Relaxed structures: CaFe2PAs

Films of CaFe2PAs with (100) faces were cut to different thicknesses. Each has the bulk's composition, and bare surfaces. The in-plane lattice was held at the bulk's, and all atoms relaxed.

The (100) surface of CaFe2PAs (I4mm), 3.8 Å film, relaxed in LDA (VASP) (doubtful):
10
Lattice="9.8579 0 0 0 3.8273 0 0 0 14.9137" pbc="T T F"
As 6.236 1.914 6.151
P 3.572 1.914 6.301
Ca 0.006 1.914 6.679
Fe 7.29 0 6.846
Fe 2.611 0 6.851
Fe 2.361 1.914 8.067
Fe 7.54 1.914 8.063
Ca 4.935 0 8.235
P 8.501 0 8.612
As 1.307 0 8.762

The (100) surface of CaFe2PAs (I4mm), 5.7 Å film, relaxed in LDA (VASP) (doubtful):
15
Lattice="9.8579 0 0 0 3.8273 0 0 0 16.8274" pbc="T T F"
As 6.286 1.914 6.382
Ca 9.819 1.914 6.427
P 3.512 1.914 6.497
Fe 7.386 0 6.65
Fe 2.595 0 6.653
As 1.227 0 8.414
Ca 4.94 0 8.414
P 8.489 0 8.414
Fe 2.494 1.914 8.414
Fe 7.445 1.914 8.414
Fe 2.595 0 10.174
Fe 7.386 0 10.178
P 3.512 1.914 10.33
As 6.286 1.914 10.445
Ca 9.819 1.914 10.401

The (100) surface of CaFe2PAs (I4mm), 7.7 Å film, relaxed in LDA (VASP) (doubtful):
20
Lattice="9.8579 0 0 0 3.8273 0 0 0 18.7411" pbc="T T F"
As 6.305 1.914 6.36
P 3.498 1.914 6.474
Ca 9.824 1.914 6.463
Fe 2.564 0 6.623
Fe 7.411 0 6.652
Ca 4.924 0 8.276
As 1.264 0 8.448
Fe 2.507 1.914 8.408
Fe 7.453 1.914 8.403
P 8.468 0 8.457
Fe 2.524 0 10.338
Fe 7.436 0 10.333
P 3.539 1.914 10.284
As 6.193 1.914 10.293
Ca 9.853 1.914 10.465
Fe 2.482 1.914 12.089
Fe 7.493 1.914 12.118
Ca 4.895 0 12.278
P 8.427 0 12.267
As 1.376 0 12.381
